Computed properties of TaRu2Rh (P4/mmm)

This crystal was built from TaRu2Co (P4/mmm; itself made from TaRu3 by substitution) by replacing Co by Rh.

The geometry is from PBE (VASP, 450 eV cutoff) under symmetry constraints. Values from the machine-learned potential MACE-MPA-0 follow a separate relaxation.

Computing times, on virtual CPUs of a shared server
Method | k-points | One run
PBE (VASP) | 9×9×9 | 36 s on 1 CPU
r2SCAN (VASP) | 9×9×9 | 3.4 min on 1 CPU
MACE-MPA-0 | n/a | under 1 s on 1 CPU
One run is the wall time to compute the 4-atom cell from scratch, at fixed geometry with those k-points, plus any analysis of its bands, orbitals and charges, which differs between methods.

The plasma energy is the unscreened one, from the bands' slopes on the Fermi surface, which was sampled on a fine grid of its own, and not on the k-mesh. It is not the plasmon's energy, which is shifted by transitions between bands. Among metals that have been measured, Drude fits to optical data mostly come within 10% of such values for simple and noble metals. They are up to about 40% lower for transition metals and their compounds, and lower still for strongly correlated ones. The mean over directions is a root mean square. Spin-orbit coupling can matter with Ta: in tests on metals with 5d elements, it lowered the plasma energy by 5% typically and 17% at most. The product ρλ of resistivity and mean free path follows from the Fermi surface alone, which was sampled on a fine grid of its own, and not on the k-mesh. It assumes one mean free path λ for all electrons, and gives neither ρ nor λ by itself. The smaller it is, the less resistivity a thin film's or wire's surfaces add. As a guide to real films it is rough: among metals that have been measured, fits to resistivity against thickness match it for some, and are larger for most, at times tenfold. The mean over directions is a harmonic one. Spin-orbit coupling can matter with Ta: in tests on W and Pt, it raised ρλ by 10 to 25%.

Property | Method and value
Formation energy (eV/atom) | PBE gives −0.327, MACE-MPA-0 gives −0.334
Volume per atom (Å³) | PBE gives 14.76, MACE-MPA-0 gives 14.92
Drude plasma energy (mean over directions), in eV | PBE gives 6.81
Resistivity times mean free path, ρλ (mean over directions), in 10⁻¹⁶ Ω m² | PBE gives 5.96

It has no band gap in PBE, and the states at the Fermi level are mainly Ru d.

At 0 K, PBE finds no imaginary vibration at the zone centre, though MACE-MPA-0 finds a vibration that is very soft or unstable.

data_TaRu2Rh
_symmetry_space_group_name_H-M 'P4/mmm'
_symmetry_Int_Tables_number 123
_cell_length_a 3.881
_cell_length_b 3.881
_cell_length_c 3.92
_cell_angle_alpha 90
_cell_angle_beta 90
_cell_angle_gamma 90
loop_
_atom_site_label
_atom_site_fract_x
_atom_site_fract_y
_atom_site_fract_z
Rh1 0 0 0.5
Ru1 0 0.5 0
Ta1 0.5 0.5 0.5